Relaxed structures: Ge2ZrTiO6

Hydrostatic pressure was applied to Ge2ZrTiO6. The atoms and the lattice relaxed at each pressure.

Ge2ZrTiO6 (I4mm), at 5 GPa, relaxed in PBEsol:
{"group": "I4mm", "cell": {"a": 5.398, "c": 8.503}, "sites": [["Ge", "4b", 0, 0.5, 0.0922], ["O", "2a", 0, 0, 0.5196], ["O", "2a", 0, 0, 0.9919], ["O", "8c", 0.2449, 0.2449, 0.7265], ["Ti", "2a", 0, 0, 0.7875], ["Zr", "2a", 0, 0, 0.3006]]}

Ge2ZrTiO6 (I4mm), at 10 GPa, relaxed in PBEsol:
{"group": "I4mm", "cell": {"a": 5.363, "c": 8.297}, "sites": [["Ge", "4b", 0, 0.5, 0.088], ["O", "2a", 0, 0, 0.5224], ["O", "2a", 0, 0, 0.9989], ["O", "8c", 0.2441, 0.2441, 0.7265], ["Ti", "2a", 0, 0, 0.7885], ["Zr", "2a", 0, 0, 0.2983]]}

Ge2ZrTiO6 (I4mm), at 15 GPa, relaxed in PBEsol (doubtful):
{"group": "I4mm", "cell": {"a": 5.313, "c": 8.202}, "sites": [["Ge", "4b", 0, 0.5, 0.0848], ["O", "2a", 0, 0, 0.0028], ["O", "2a", 0, 0, 0.525], ["O", "8c", 0.2439, 0.2439, 0.7259], ["Ti", "2a", 0, 0, 0.7899], ["Zr", "2a", 0, 0, 0.299]]}
